Relaxed structures: In2GaAs3

Biaxial strain was applied to In2GaAs3 in the (001) plane. Positive strain is tensile. The atoms and the rest of the lattice relaxed, so that the only stress is the imposed one.

In2GaAs3 (Imm2), -1% biaxial strain in the (001) plane, relaxed in PBE (GPAW):
{"group": "Imm2", "cell": {"a": 4.224, "b": 12.676, "c": 6.103}, "sites": [["As", "2a", 0, 0, 0.0226], ["As", "4d", 0, 0.34, 0.9881], ["Ga", "2b", 0, 0.5, 0.7511], ["In", "4d", 0, 0.1642, 0.75]]}

In2GaAs3 (Imm2), +1% biaxial strain in the (001) plane, relaxed in PBE (GPAW):
{"group": "Imm2", "cell": {"a": 4.309, "b": 12.932, "c": 5.981}, "sites": [["As", "2a", 0, 0, 0.9773], ["As", "4d", 0, 0.34, 0.0119], ["Ga", "2b", 0, 0.5, 0.2486], ["In", "4d", 0, 0.1643, 0.2502]]}

In2GaAs3 (Imm2), +2% biaxial strain in the (001) plane, relaxed in PBE (GPAW):
{"group": "Imm2", "cell": {"a": 4.352, "b": 13.06, "c": 5.919}, "sites": [["As", "2a", 0, 0, 0.9772], ["As", "4d", 0, 0.3399, 0.012], ["Ga", "2b", 0, 0.5, 0.2484], ["In", "4d", 0, 0.1643, 0.2503]]}

In2GaAs3 (Imm2), +2% biaxial strain in the (001) plane, other dimensions held, relaxed in PBE (GPAW):
{"group": "Imm2", "cell": {"a": 4.352, "b": 13.06, "c": 6.043}, "sites": [["As", "2a", 0, 0, 0.9775], ["As", "4d", 0, 0.3399, 0.0118], ["Ga", "2b", 0, 0.5, 0.2481], ["In", "4d", 0, 0.1643, 0.2504]]}
